Relaxed structures: Rb2MnF6

Biaxial strain was applied to Rb2MnF6 in the (111) plane. Positive strain is tensile. The atoms and the rest of the lattice relaxed, so that the only stress is the imposed one.

Rb2MnF6 (Fm-3m), spin-polarized, relaxed in AM05 (SIESTA):
{"group": "Fm-3m", "cell": {"a": 8.613}, "sites": [["F", "24e", 0, 0, 0.2111], ["Mn", "4a", 0, 0, 0], ["Rb", "8c", 0.25, 0.25, 0.25]]}

Rb2MnF6 (Fm-3m), -1.6% biaxial strain in the (111) plane, spin-polarized, relaxed in PBEsol (GPAW):
{"group": "R-3m", "cell": {"a": 5.889, "c": 14.858}, "sites": [["F", "18h", 0.0423, 0.5211, 0.7376], ["Mn", "3a", 0, 0, 0], ["Rb", "6c", 0, 0, 0.2478]]}

Rb2MnF6 (Fm-3m), -1.6% biaxial strain in the (111) plane, spin-polarized, relaxed in AM05 (SIESTA):
{"group": "R-3m", "cell": {"a": 5.994, "c": 15.169}, "sites": [["F", "18h", 0.0477, 0.5238, 0.736], ["Mn", "3a", 0, 0, 0], ["Rb", "6c", 0, 0, 0.2482]]}

Rb2MnF6 (Fm-3m), -0.8% biaxial strain in the (111) plane, spin-polarized, relaxed in PBEsol (GPAW):
{"group": "R-3m", "cell": {"a": 5.937, "c": 14.754}, "sites": [["F", "18h", 0.0444, 0.5222, 0.738], ["Mn", "3a", 0, 0, 0], ["Rb", "6c", 0, 0, 0.2489]]}

Rb2MnF6 (Fm-3m), -0.8% biaxial strain in the (111) plane, spin-polarized, relaxed in AM05 (SIESTA):
{"group": "R-3m", "cell": {"a": 6.042, "c": 15.07}, "sites": [["F", "18h", 0.0497, 0.5249, 0.7364], ["Mn", "3a", 0, 0, 0], ["Rb", "6c", 0, 0, 0.2494]]}

Rb2MnF6 (Fm-3m), +0.8% biaxial strain in the (111) plane, spin-polarized, relaxed in PBEsol (GPAW):
{"group": "R-3m", "cell": {"a": 6.032, "c": 14.56}, "sites": [["F", "18h", 0.0486, 0.5243, 0.7388], ["Mn", "3a", 0, 0, 0], ["Rb", "6c", 0, 0, 0.2511]]}

Rb2MnF6 (Fm-3m), +1.6% biaxial strain in the (111) plane, spin-polarized, relaxed in PBEsol (GPAW):
{"group": "R-3m", "cell": {"a": 6.08, "c": 14.464}, "sites": [["F", "18h", 0.0506, 0.5253, 0.7392], ["Mn", "3a", 0, 0, 0], ["Rb", "6c", 0, 0, 0.2521]]}

Rb2MnF6 (Fm-3m), +1.6% biaxial strain in the (111) plane, spin-polarized, relaxed in AM05 (SIESTA):
{"group": "R-3m", "cell": {"a": 6.189, "c": 14.744}, "sites": [["F", "18h", 0.0559, 0.528, 0.7378], ["Mn", "3a", 0, 0, 0], ["Rb", "6c", 0, 0, 0.2516]]}

Rb2MnF6 (Fm-3m), +1.6% biaxial strain in the (111) plane, other dimensions held, spin-polarized, relaxed in PBEsol (GPAW):
{"group": "R-3m", "cell": {"a": 6.08, "c": 14.659}, "sites": [["F", "18h", 0.0507, 0.5253, 0.7384], ["Mn", "3a", 0, 0, 0], ["Rb", "6c", 0, 0, 0.251]]}

Rb2MnF6 (Fm-3m), +1.6% biaxial strain in the (111) plane, other dimensions held, spin-polarized, relaxed in AM05 (SIESTA):
{"group": "R-3m", "cell": {"a": 6.189, "c": 14.92}, "sites": [["F", "18h", 0.056, 0.528, 0.737], ["Mn", "3a", 0, 0, 0], ["Rb", "6c", 0, 0, 0.2508]]}
